Relaxed structures: InAlCO

Biaxial strain was applied to InAlCO in the (0001) plane. Positive strain is tensile. Indices refer to the conventional cell of the ordered crystal (P3m1). The atoms and the rest of the lattice relaxed, so that the only stress is the imposed one.

InAlCO (P3m1), -2.4% biaxial strain in the (0001) plane, relaxed in PBEsol (GPAW):
{"group": "P3m1", "cell": {"a": 3.337, "c": 5.502}, "sites": [["Al", "1b", "1/3", "2/3", 0.4899], ["C", "1a", 0, 0, 0.4074], ["In", "1a", 0, 0, 0.0236], ["O", "1b", "1/3", "2/3", 0.839]]}

InAlCO (P3m1), -1.2% biaxial strain in the (0001) plane, relaxed in PBEsol (GPAW):
{"group": "P3m1", "cell": {"a": 3.378, "c": 5.454}, "sites": [["Al", "1b", "1/3", "2/3", 0.489], ["C", "1a", 0, 0, 0.4094], ["In", "1a", 0, 0, 0.0209], ["O", "1b", "1/3", "2/3", 0.8407]]}

InAlCO (P3m1), +1.2% biaxial strain in the (0001) plane, relaxed in PBEsol (GPAW):
{"group": "P3m1", "cell": {"a": 3.46, "c": 5.347}, "sites": [["Al", "1b", "1/3", "2/3", 0.4875], ["C", "1a", 0, 0, 0.4132], ["In", "1a", 0, 0, 0.0146], ["O", "1b", "1/3", "2/3", 0.8447]]}

InAlCO (P3m1), +2.4% biaxial strain in the (0001) plane, relaxed in PBEsol (GPAW):
{"group": "P3m1", "cell": {"a": 3.501, "c": 5.283}, "sites": [["Al", "1b", "1/3", "2/3", 0.4867], ["C", "1a", 0, 0, 0.4154], ["In", "1a", 0, 0, 0.0107], ["O", "1b", "1/3", "2/3", 0.8472]]}

InAlCO (P3m1), +2.4% biaxial strain in the (0001) plane, other dimensions held, relaxed in PBEsol (GPAW):
{"group": "P3m1", "cell": {"a": 3.501, "c": 5.403}, "sites": [["Al", "1b", "1/3", "2/3", 0.4884], ["C", "1a", 0, 0, 0.4125], ["In", "1a", 0, 0, 0.0146], ["O", "1b", "1/3", "2/3", 0.8445]]}
